Relaxed structures: BaSiF6

Biaxial strain was applied to BaSiF6 in the (001) plane. Positive strain is tensile. Indices refer to the conventional cell of the ordered crystal (Fm-3m). The atoms and the rest of the lattice relaxed, so that the only stress is the imposed one.

BaSiF6 (Fm-3m), relaxed in vdW-DF-cx (SIESTA):
{"group": "Fm-3m", "cell": {"a": 8.583}, "sites": [["Ba", "4a", 0, 0, 0], ["F", "24e", 0, 0, 0.299], ["Si", "4b", 0, 0, 0.5]]}

BaSiF6 (Fm-3m), +1.5% biaxial strain in the (001) plane, relaxed in r2SCAN (our DFT code):
{"group": "I4/mmm", "cell": {"a": 6.149, "c": 8.541}, "sites": [["Ba", "2a", 0, 0, 0], ["F", "4e", 0, 0, 0.3017], ["F", "8h", 0.1956, 0.1956, 0.5], ["Si", "2b", 0, 0, 0.5]]}

BaSiF6 (Fm-3m), +1.5% biaxial strain in the (001) plane, relaxed in PBEsol (our DFT code):
{"group": "I4/mmm", "cell": {"a": 6.122, "c": 8.505}, "sites": [["Ba", "2a", 0, 0, 0], ["F", "4e", 0, 0, 0.2999], ["F", "8h", 0.1973, 0.1973, 0.5], ["Si", "2b", 0, 0, 0.5]]}

BaSiF6 (Fm-3m), +1.5% biaxial strain in the (001) plane, relaxed in r2SCAN+D3(BJ) (our DFT code):
{"group": "I4/mmm", "cell": {"a": 6.135, "c": 8.525}, "sites": [["Ba", "2a", 0, 0, 0], ["F", "4e", 0, 0, 0.3015], ["F", "8h", 0.1959, 0.1959, 0.5], ["Si", "2b", 0, 0, 0.5]]}

BaSiF6 (Fm-3m), +1.5% biaxial strain in the (001) plane, relaxed in vdW-DF-cx (SIESTA):
{"group": "I4/mmm", "cell": {"a": 6.16, "c": 8.561}, "sites": [["Ba", "2a", 0, 0, 0], ["F", "4e", 0, 0, 0.2985], ["F", "8h", 0.1989, 0.1989, 0.5], ["Si", "2b", 0, 0, 0.5]]}

BaSiF6 (Fm-3m), +3% biaxial strain in the (001) plane, relaxed in r2SCAN (our DFT code):
{"group": "I4/mmm", "cell": {"a": 6.239, "c": 8.52}, "sites": [["Ba", "2a", 0, 0, 0], ["F", "4e", 0, 0, 0.3011], ["F", "8h", 0.1933, 0.1933, 0.5], ["Si", "2b", 0, 0, 0.5]]}

BaSiF6 (Fm-3m), +3% biaxial strain in the (001) plane, relaxed in PBEsol (our DFT code):
{"group": "I4/mmm", "cell": {"a": 6.212, "c": 8.481}, "sites": [["Ba", "2a", 0, 0, 0], ["F", "4e", 0, 0, 0.2991], ["F", "8h", 0.195, 0.195, 0.5], ["Si", "2b", 0, 0, 0.5]]}

BaSiF6 (Fm-3m), +3% biaxial strain in the (001) plane, relaxed in r2SCAN+D3(BJ) (our DFT code):
{"group": "I4/mmm", "cell": {"a": 6.225, "c": 8.503}, "sites": [["Ba", "2a", 0, 0, 0], ["F", "4e", 0, 0, 0.3009], ["F", "8h", 0.1936, 0.1936, 0.5], ["Si", "2b", 0, 0, 0.5]]}

BaSiF6 (Fm-3m), +3% biaxial strain in the (001) plane, relaxed in vdW-DF-cx (SIESTA):
{"group": "I4/mmm", "cell": {"a": 6.252, "c": 8.541}, "sites": [["Ba", "2a", 0, 0, 0], ["F", "4e", 0, 0, 0.2978], ["F", "8h", 0.1967, 0.1967, 0.5], ["Si", "2b", 0, 0, 0.5]]}

BaSiF6 (Fm-3m), +4.5% biaxial strain in the (001) plane, relaxed in r2SCAN (our DFT code):
{"group": "I4/mmm", "cell": {"a": 6.33, "c": 8.498}, "sites": [["Ba", "2a", 0, 0, 0], ["F", "4e", 0, 0, 0.3004], ["F", "8h", 0.1908, 0.1908, 0.5], ["Si", "2b", 0, 0, 0.5]]}

BaSiF6 (Fm-3m), +4.5% biaxial strain in the (001) plane, relaxed in PBEsol (our DFT code):
{"group": "I4/mmm", "cell": {"a": 6.303, "c": 8.457}, "sites": [["Ba", "2a", 0, 0, 0], ["F", "4e", 0, 0, 0.2983], ["F", "8h", 0.1926, 0.1926, 0.5], ["Si", "2b", 0, 0, 0.5]]}

BaSiF6 (Fm-3m), +4.5% biaxial strain in the (001) plane, relaxed in r2SCAN+D3(BJ) (our DFT code):
{"group": "I4/mmm", "cell": {"a": 6.316, "c": 8.483}, "sites": [["Ba", "2a", 0, 0, 0], ["F", "4e", 0, 0, 0.3002], ["F", "8h", 0.1912, 0.1912, 0.5], ["Si", "2b", 0, 0, 0.5]]}

BaSiF6 (Fm-3m), +4.5% biaxial strain in the (001) plane, relaxed in vdW-DF-cx (SIESTA):
{"group": "I4/mmm", "cell": {"a": 6.343, "c": 8.52}, "sites": [["Ba", "2a", 0, 0, 0], ["F", "4e", 0, 0, 0.2971], ["F", "8h", 0.1943, 0.1943, 0.5], ["Si", "2b", 0, 0, 0.5]]}

BaSiF6 (Fm-3m), +4.5% biaxial strain in the (001) plane, other dimensions held, relaxed in r2SCAN (our DFT code):
{"group": "I4/mmm", "cell": {"a": 6.33, "c": 8.567}, "sites": [["Ba", "2a", 0, 0, 0], ["F", "4e", 0, 0, 0.3015], ["F", "8h", 0.1909, 0.1909, 0.5], ["Si", "2b", 0, 0, 0.5]]}

BaSiF6 (Fm-3m), +4.5% biaxial strain in the (001) plane, other dimensions held, relaxed in PBEsol (our DFT code):
{"group": "I4/mmm", "cell": {"a": 6.303, "c": 8.53}, "sites": [["Ba", "2a", 0, 0, 0], ["F", "4e", 0, 0, 0.2995], ["F", "8h", 0.1926, 0.1926, 0.5], ["Si", "2b", 0, 0, 0.5]]}

BaSiF6 (Fm-3m), +4.5% biaxial strain in the (001) plane, other dimensions held, relaxed in r2SCAN+D3(BJ) (our DFT code):
{"group": "I4/mmm", "cell": {"a": 6.316, "c": 8.547}, "sites": [["Ba", "2a", 0, 0, 0], ["F", "4e", 0, 0, 0.3012], ["F", "8h", 0.1912, 0.1912, 0.5], ["Si", "2b", 0, 0, 0.5]]}

BaSiF6 (Fm-3m), +4.5% biaxial strain in the (001) plane, other dimensions held, relaxed in vdW-DF-cx (SIESTA):
{"group": "I4/mmm", "cell": {"a": 6.343, "c": 8.583}, "sites": [["Ba", "2a", 0, 0, 0], ["F", "4e", 0, 0, 0.2981], ["F", "8h", 0.1943, 0.1943, 0.5], ["Si", "2b", 0, 0, 0.5]]}
